Magnetic moments of Ba2LuMn3O7 (Pmmm)

The starting structure is that of YBa2Cu3O7 (Pmmm), with Cu replaced by Mn, and Y replaced by Lu. With the Lu_3 pseudopotential, Lu's bonds to O and F come out up to about 1% shorter than in all-electron runs with the same functional, and volumes up to 4% smaller.

Method
VASP relaxed the atoms and the lattice in PBE+U, with PBE PAW potentials (O, Mn_pv, Ba_sv_GW, Lu_3), a 520 eV cutoff, Gaussian smearing of 0.05 eV, U = 3.9 eV on Mn d and 6×6×2 k-points along the computed cell's own vectors. r2SCAN was run once at that geometry, with no U, from the same starting spins. The spins are collinear and spin–orbit coupling is left out, so no moment has an orbital part. An atom's moment is the part within a sphere round it, so the atoms' moments needn't add up to the cell's. In a test, such moments on V to Ni lay typically 0.2 to 0.4 μB from measured ordered moments. In a test, a search of spin orders like the one below ended with antiparallel spins for three in four known antiferromagnets, and with parallel ones for seven in eight ferromagnets.

Computing times, on virtual CPUs of a shared Intel Xeon server
Method | k-points | Work | Runs | Total CPU time
PBE+U (VASP) | 6×6×2 | 1 cell of 13 atoms, relaxed | 8 | 7.7 h
r2SCAN (VASP) | 6×6×2 | 1 cell of 13 atoms, fixed geometry | 1 | 53 min
A total includes any relaxation, mostly from another method's geometry, and further runs for band edges, spin states, other properties or references, whose cells and meshes can differ.

In a metal, r2SCAN tends to overstate moments. The PBE+U formation energy is against the pure elements, each relaxed by the same method but with no U on Mn. It includes the fitted corrections of Wang et al. (2021) that the Materials Project uses: −0.687 eV for each O and −1.668 eV for each Mn. In a test on known compounds, such values lay typically 0.05 eV per atom from measured enthalpies, and over 0.18 in one case of ten. It doesn't show whether the crystal is stable against other compounds.

Structure
The crystal is orthorhombic, Pmmm (No. 47), with a = 3.888 Å, b = 4.053 Å, c = 11.813 Å. These and the sites are of the conventional cell, and the computed one has 13 atoms.

Element | Site | Position | Spin moment in PBE+U (μB) | Spin moment in r2SCAN (μB)
O | 1e | 0, 1/2, 0 | −0.01 | 0.01
O | 2s | 1/2, 0, 0.3862 | 0.00 | 0.05
O | 2r | 0, 1/2, 0.3829 | 0.00 | 0.05
O | 2q | 0, 0, 0.1690 | 0.03 | 0.07
Mn | 2q | 0, 0, 0.3492 | 4.32 | 4.16
Mn | 1a | 0, 0, 0 | 4.16 | 3.62
Ba | 2t | 1/2, 1/2, 0.1826 | 0.00 | 0.00
Lu | 1h | 1/2, 1/2, 1/2 | 0.02 | 0.02

Results
Net spin moment of the 13-atom cell: PBE+U gives 13.48 μB, r2SCAN gives 12.78 μB
Formation energy: PBE+U gives −2.669 eV/atom
Volume: PBE+U gives 14.32 Å³ per atom

In PBE+U the state given has parallel spins, and no gap or one of under 0.1 eV. Its spins started with sizes of 5 μB on Mn. The crystal was first relaxed from a start with parallel spins, and two other patterns of signs were then tried at that geometry. The first state is the one given. The nearest other had antiparallel spins that cancel, and lay 6 meV per atom of Mn above it. So small a difference leaves the true order open. The relaxation kept the symmetry of the atoms and their starting spins. Any distortions of under 0.02 Å were then averaged out. r2SCAN reached another spin state than PBE+U did.